Hexagonal MoPb2 from first principles

The starting structure is that of CrSi2 (P6_422), with Si replaced by Pb and Cr replaced by Mo.

Method
Structure relaxed by PBEsol in the program VASP. Relaxed separately: the machine-learned potential MACE-MPA-0.

Computing times, on virtual CPUs of a shared server
Method | k-points | One run
PBEsol (VASP) | 6×6×4 | 2.3 min on 1 CPU
r2SCAN+rVV10 (VASP) | 6×6×4 | 4.3 min on 2 CPUs
MACE-MPA-0 | n/a | under 1 s on 1 CPU
One run is the wall time to compute the 9-atom cell from scratch, at fixed geometry with those k-points, plus any analysis of its bands, orbitals and charges, which differs between methods.

Structure
data_MoPb2
_symmetry_space_group_name_H-M 'P6422'
_symmetry_Int_Tables_number 181
_cell_length_a 5.437
_cell_length_b 5.437
_cell_length_c 7.571
_cell_angle_alpha 90
_cell_angle_beta 90
_cell_angle_gamma 120
loop_
_atom_site_label
_atom_site_fract_x
_atom_site_fract_y
_atom_site_fract_z
Mo1 0.5 0 0
Pb1 0.1717 0.3433 0

Properties
Formation energy (eV/atom): PBEsol gives 0.667, MACE-MPA-0 gives 0.749
Volume per atom (Å³): PBEsol gives 21.54, MACE-MPA-0 gives 22.56
Bulk modulus (GPa): PBEsol gives 106, MACE-MPA-0 gives 71
Highest TO phonon at Γ (cm⁻¹): PBEsol gives 156, MACE-MPA-0 gives 130

It has no band gap in PBEsol. The force field EAM disagrees on the volume per atom, giving 25.48 Å³.

Stability
At 0 K, PBEsol finds no imaginary vibration at the zone centre. In PBEsol it is unstable against its elements.